Trigonal YNi4ZnSn2 from first principles

The starting structure is a calculated one from the Alexandria database (agm004792236).

Our DFT code relaxed the cell in r2SCAN, with our DFT code's soft PAW datasets, plane waves to 500 eV, Gaussian smearing of 0.1 eV. That geometry also served for the hybrid HSE06 (our DFT code). A copy was also relaxed with PBEsol (our DFT code) and the machine-learned potential SevenNet-0.

Computing times, on virtual CPUs of a shared AMD EPYC server
Method | k-points | One run
r2SCAN (our DFT code) | 10×10×10 | 1.8 min on 1 CPU
r2SCAN (VASP) | 10×10×10 | not given
PBEsol (our DFT code) | 10×10×10 | 75 s on 1 CPU
r2SCAN+rVV10 (our DFT code) | 10×10×10 | 59 s on 1 CPU
HSE06 (our DFT code) | 10×10×10 | 52 s on 16 CPUs
HISS (our DFT code) | 10×10×10 | 51 s on 16 CPUs
SevenNet-0 | n/a | under 1 s on 1 CPU
One run is the wall time to compute the 8-atom cell from scratch, at fixed geometry with those k-points, plus any analysis of its bands, orbitals and charges, which differs between methods.

The properties listed below are for a state with no moment on Ni. HSE06 tends to make a metal's bands too wide and its moments too large, so a GGA is often nearer to measurement. The density of states is a broadened average over interpolated bands, and can be 20% or more from the value at the Fermi level itself.

The crystal is trigonal (R-3m). Its primitive cell in extended XYZ format, in Å:
8
Lattice="4.2173 0 0 -2.1086 -3.6523 0 0 2.4349 -8.2326" pbc="T T T"
Ni 2.109 -1.217 -4.899
Ni 0 0 -3.333
Ni 2.109 1.217 -6.492
Ni 0 -2.435 -1.74
Zn 2.109 1.217 -4.116
Y 0 0 0
Sn 2.109 -1.217 -2.224
Sn 0 0 -6.008

Property | Method and value
Formation energy (eV/atom) | r2SCAN gives −0.313, PBEsol gives −0.364, SevenNet-0 gives −0.362
Volume per atom (Å³) | r2SCAN gives 15.85, PBEsol gives 15.51, SevenNet-0 gives 16.02
Bulk modulus (GPa) | PBEsol gives 120, SevenNet-0 gives 93
Density of states at E_F (states/eV per atom) | r2SCAN gives 0.55, HSE06 gives 0.43, PBEsol gives 0.58
Shear modulus (GPa) | PBEsol gives 41, SevenNet-0 gives 18
Debye temperature from elasticity (K) | PBEsol gives 298, SevenNet-0 gives 198
Highest phonon at Γ (cm⁻¹) | PBEsol gives 252, SevenNet-0 gives 220

It has no band gap in r2SCAN. It has none in HSE06 or HISS either.

At 0 K, PBEsol finds no imaginary vibration at the zone centre.